Relaxed structures: Ca3PbO

Hydrostatic pressure was applied to Ca3PbO. The atoms and the lattice relaxed at each pressure.

Ca3PbO (Pm-3m), at 1 GPa, relaxed in PBEsol (GPAW):
{"group": "Pm-3m", "cell": {"a": 4.779}, "sites": [["Ca", "3c", 0, 0.5, 0.5], ["O", "1b", 0.5, 0.5, 0.5], ["Pb", "1a", 0, 0, 0]]}

Ca3PbO (Pm-3m), at 2 GPa, relaxed in PBEsol (GPAW):
{"group": "Pm-3m", "cell": {"a": 4.753}, "sites": [["Ca", "3c", 0, 0.5, 0.5], ["O", "1b", 0.5, 0.5, 0.5], ["Pb", "1a", 0, 0, 0]]}

Ca3PbO (Pm-3m), at 3 GPa, relaxed in PBEsol (GPAW):
{"group": "Pm-3m", "cell": {"a": 4.73}, "sites": [["Ca", "3c", 0, 0.5, 0.5], ["O", "1b", 0.5, 0.5, 0.5], ["Pb", "1a", 0, 0, 0]]}
